Relaxed structures: Ge3SiO8

The amount of N in Ge3SiO8 was varied, by putting it in place of one O atom (site 3 of 4) in cells of 48, 24 and 12 atoms. In each cell the atoms and the lattice relaxed.

N substituting for O (site 3 of 4) in Ge3SiO8 (P2/m), 3.12% N, spin-polarized, relaxed in PBE (Quantum ESPRESSO):
48
Lattice="0.032 5.7124 4.429 0.032 -5.7124 4.429 8.8478 0 -4.4275" pbc="T T T"
Si 8.828 0 -4.399
O 7.571 0 -3.123
Ge 6.708 -1.432 -2.217
Ge 6.708 1.432 -2.217
O 5.839 0 -1.372
O 8.063 -1.424 -0.816
O 8.063 1.424 -0.816
Ge 4.442 -2.857 0.002
Ge 4.449 0 0.004
Si 8.874 0 -0.007
Ge 4.442 2.857 0.002
O 0.802 -1.436 0.824
O 0.802 1.436 0.824
O 5.327 -4.281 0.856
O 5.32 -1.428 0.864
O 5.32 1.428 0.864
O 5.327 4.281 0.856
O 7.609 -2.853 1.304
O 7.611 0 1.307
O 7.609 2.853 1.304
O 3.038 -2.857 1.37
O 3.034 0 1.368
O 3.038 2.857 1.37
Ge 2.167 -1.428 2.226
Ge 6.743 -1.428 2.211
Ge 2.167 1.428 2.226
Ge 6.743 1.428 2.211
O 5.87 -2.856 3.059
O 1.304 -2.839 3.13
O 1.301 0 3.126
O 5.876 0 3.061
O 1.304 2.839 3.13
O 5.87 2.856 3.059
O 3.603 -4.287 3.574
O 3.604 -1.431 3.562
O 8.096 -1.435 3.62
O 3.604 1.431 3.562
O 8.096 1.435 3.62
O 3.603 4.287 3.574
Si 0.034 -2.85 4.424
Ge 4.471 0 4.433
Si 0.034 2.85 4.424
O 0.836 -1.423 5.236
O 0.836 1.423 5.236
O 3.1 0 5.776
Ge 2.201 -1.43 6.641
Ge 2.201 1.43 6.641
N 1.329 0 7.567

N substituting for O (site 3 of 4) in Ge3SiO8 (P2/m), 6.25% N, spin-polarized, relaxed in PBE (Quantum ESPRESSO):
24
Lattice="0.0322 2.8605 4.437 -0.0322 2.8605 -4.437 -8.8911 2.8605 -0.002" pbc="T T T"
Si -0.06 2.86 -4.412
O -3.588 4.294 -3.58
O -1.31 2.86 -3.127
Ge -6.749 4.292 -2.215
Ge -2.177 4.295 -2.223
O -3.043 2.86 -1.381
O -3.047 5.721 -1.372
O -7.619 5.721 -1.308
O -5.306 4.285 -0.866
O -0.825 1.434 -0.814
O -0.825 4.287 -0.814
Ge -4.43 2.86 -0.004
Si -8.885 5.721 -0.017
Ge -4.449 5.721 0.01
O -8.092 4.298 0.815
O -8.092 7.144 0.815
O -3.555 4.287 0.857
O -1.269 2.86 1.309
O -5.824 5.721 1.346
O -5.851 2.86 1.368
Ge -6.717 4.29 2.222
Ge -2.145 4.286 2.214
N -7.593 5.721 3.144
O -5.274 4.297 3.571

N substituting for O (site 3 of 4) in Ge3SiO8 (P2/m), 12.5% N, spin-polarized, relaxed in PBE (Quantum ESPRESSO):
12
Lattice="0 -2.872 0 0.0297 0 4.4471 -8.915 0 0.0031" pbc="T T T"
Ge -4.447 0 0.009
Si -0.028 0 0.016
O -8.126 -1.436 0.827
O -3.554 -1.436 0.857
O -5.844 0 1.34
O -1.278 0 1.322
Ge -6.728 -1.436 2.231
Ge -2.161 -1.436 2.223
O -3.024 0 3.067
N -7.61 0 3.151
O -5.272 -1.436 3.572
O -0.812 -1.436 3.638
